Relaxed structures: CuMnO2

A uniaxial stress strained CuMnO2 along [010]. Positive strain is tensile. The atoms and the rest of the lattice relaxed, so that the only stress is the imposed one.

CuMnO2 (C2/m), -1.5% uniaxial strain along [010], spin-polarized, relaxed in PBEsol (Quantum ESPRESSO) (doubtful):
{"group": "C2/m", "cell": {"a": 5.547, "b": 2.832, "c": 5.858, "beta": 103.44}, "sites": [["Cu", "2d", 0, 0.5, 0.5], ["Mn", "2a", 0, 0, 0], ["O", "4i", 0.0969, 0.5, 0.8191]]}

CuMnO2 (C2/m), -0.75% uniaxial strain along [010], spin-polarized, relaxed in PBEsol (Quantum ESPRESSO) (doubtful):
{"group": "C2/m", "cell": {"a": 5.533, "b": 2.854, "c": 5.849, "beta": 103.48}, "sites": [["Cu", "2d", 0, 0.5, 0.5], ["Mn", "2a", 0, 0, 0], ["O", "4i", 0.0968, 0.5, 0.8196]]}

CuMnO2 (C2/m), +0.75% uniaxial strain along [010], spin-polarized, relaxed in PBEsol (Quantum ESPRESSO) (doubtful):
{"group": "C2/m", "cell": {"a": 5.512, "b": 2.897, "c": 5.835, "beta": 103.72}, "sites": [["Cu", "2d", 0, 0.5, 0.5], ["Mn", "2a", 0, 0, 0], ["O", "4i", 0.0966, 0.5, 0.8206]]}

CuMnO2 (C2/m), +1.5% uniaxial strain along [010], spin-polarized, relaxed in PBEsol (Quantum ESPRESSO) (doubtful):
{"group": "C2/m", "cell": {"a": 5.494, "b": 2.919, "c": 5.828, "beta": 103.86}, "sites": [["Cu", "2d", 0, 0.5, 0.5], ["Mn", "2a", 0, 0, 0], ["O", "4i", 0.0969, 0.5, 0.8212]]}

CuMnO2 (C2/m), +1.5% uniaxial strain along [010], other dimensions held, spin-polarized, relaxed in PBEsol (Quantum ESPRESSO) (doubtful):
{"group": "C2/m", "cell": {"a": 5.527, "b": 2.919, "c": 5.842, "beta": 103.58}, "sites": [["Cu", "2d", 0, 0.5, 0.5], ["Mn", "2a", 0, 0, 0], ["O", "4i", 0.096, 0.5, 0.8209]]}
